Relaxed structures: Ti4AlSi3

The amount of Ga in Ti4AlSi3 was varied, by putting it in place of one Si atom (site 2 of 3) in cells of 32 and 16 atoms. In each cell the atoms and the lattice relaxed.

Ti4AlSi3 (Pm), relaxed in PBEsol (VASP):
{"group": "Pm", "cell": {"a": 5.034, "b": 3.642, "c": 6.548, "beta": 90.16}, "sites": [["Al", "1a", 0.1552, 0, 0.5424], ["Si", "1a", 0.3476, 0, 0.043], ["Si", "1b", 0.6392, 0.5, 0.9574], ["Si", "1b", 0.8561, 0.5, 0.4565], ["Ti", "1a", 0.6389, 0, 0.682], ["Ti", "1a", 0.8655, 0, 0.1728], ["Ti", "1b", 0.1208, 0.5, 0.8326], ["Ti", "1b", 0.3767, 0.5, 0.3133]]}

Ga substituting for Si (site 2 of 3) in Ti4AlSi3 (Pm), 8.33% Ga, relaxed in r2SCAN (VASP):
32
Lattice="-6.6201 0 5.0601 6.6401 0 5.0861 -0.01 7.3123 -5.0731" pbc="T T T"
Si -0.283 6.4 -3.234
Ti 2.073 6.406 -1.908
Si 0.28 4.571 -1.772
Al -3.033 4.563 -0.776
Ti -1.109 2.742 -0.577
Ti -1.109 6.396 -0.609
Ti 1.154 0.917 0.679
Si 3.047 2.742 0.735
Ti 1.154 4.567 0.679
Si -3.602 6.392 0.719
Si 3.028 6.404 0.732
Ti -2.098 0.925 1.836
Si -0.262 2.742 1.834
Ti -2.098 4.559 1.836
Si -0.273 6.397 1.839
Ti 4.496 4.611 1.855
Ti -4.529 2.742 3.169
Ti 2.085 2.742 3.165
Ti 2.083 6.391 3.165
Si 0.289 0.915 3.3
Si 0.289 4.569 3.3
Al -3.03 0.905 4.293
Al 3.607 0.921 4.311
Al -3.03 4.579 4.293
Ti -1.13 2.742 4.399
Ti -1.099 6.4 4.464
Ti 1.178 0.883 5.737
Ti 1.178 4.601 5.737
Si 3.018 2.742 5.813
Ti -2.124 0.874 6.915
Ga -0.291 2.742 6.868
Si 0.3 0.913 8.374

Ga substituting for Si (site 2 of 3) in Ti4AlSi3 (Pm), 8.33% Ga, relaxed in PBEsol (VASP):
32
Lattice="-6.564 0 5.0321 6.5856 0 5.0602 -0.0108 7.284 -5.0462" pbc="T T T"
Si -0.282 6.376 -3.222
Ti 2.054 6.381 -1.896
Si 0.278 4.552 -1.754
Al -3.004 4.545 -0.784
Ti -1.098 2.732 -0.574
Ti -1.099 6.372 -0.606
Ti 1.145 0.913 0.681
Si 3.02 2.732 0.739
Ti 1.145 4.55 0.681
Si -3.573 6.367 0.72
Si 3.001 6.38 0.734
Ti -2.081 0.921 1.818
Si -0.262 2.732 1.821
Ti -2.081 4.542 1.818
Ti 4.46 4.593 1.837
Si -0.272 6.371 1.824
Ti -4.493 2.732 3.154
Ti 2.066 2.732 3.151
Ti 2.065 6.366 3.15
Si 0.289 0.912 3.293
Si 0.289 4.551 3.293
Al -3.001 0.902 4.258
Al 3.581 0.918 4.276
Al -3.001 4.561 4.258
Ti -1.119 2.732 4.378
Ti -1.088 6.375 4.44
Ti 1.168 0.881 5.712
Ti 1.168 4.582 5.712
Si 2.992 2.732 5.789
Ga -0.289 2.732 6.829
Ti -2.104 0.87 6.869
Si 0.3 0.911 8.339

Ga substituting for Si (site 2 of 3) in Ti4AlSi3 (Pm), 16.7% Ga, relaxed in r2SCAN (VASP):
16
Lattice="0.0119 3.6571 5.083 0.0119 -3.6571 5.083 6.6596 0 0.0153" pbc="T T T"
Si 6.4 -0.914 1.858
Ti 4.524 0.873 1.861
Ti 2.093 -0.914 3.169
Si 0.292 0.916 3.309
Al 3.623 -2.74 4.322
Al 3.623 0.912 4.322
Ti 5.53 -0.914 4.425
Ti 5.554 2.743 4.526
Ti 1.195 -2.77 5.751
Si 3.052 -0.914 5.834
Ti 1.195 0.941 5.751
Si 3.053 2.743 5.815
Ga 6.376 -0.914 6.895
Ti 4.536 0.956 6.944
Ti 2.119 -0.914 8.278
Si 0.303 0.912 8.392

Ga substituting for Si (site 2 of 3) in Ti4AlSi3 (Pm), 16.7% Ga, relaxed in PBEsol (VASP):
16
Lattice="0.0136 3.6433 5.0569 0.0136 -3.6433 5.0569 6.601 0 0.0177" pbc="T T T"
Si 6.343 -0.911 1.848
Ti 4.486 0.869 1.843
Ti 2.074 -0.911 3.157
Si 0.291 0.914 3.3
Al 3.596 -2.73 4.289
Al 3.596 0.908 4.289
Ti 5.486 -0.911 4.407
Ti 5.509 2.732 4.507
Ti 1.185 -2.758 5.726
Ti 1.185 0.936 5.726
Si 3.026 -0.911 5.812
Si 3.025 2.732 5.791
Ga 6.32 -0.911 6.861
Ti 4.499 0.953 6.9
Ti 2.101 -0.911 8.238
Si 0.304 0.907 8.357
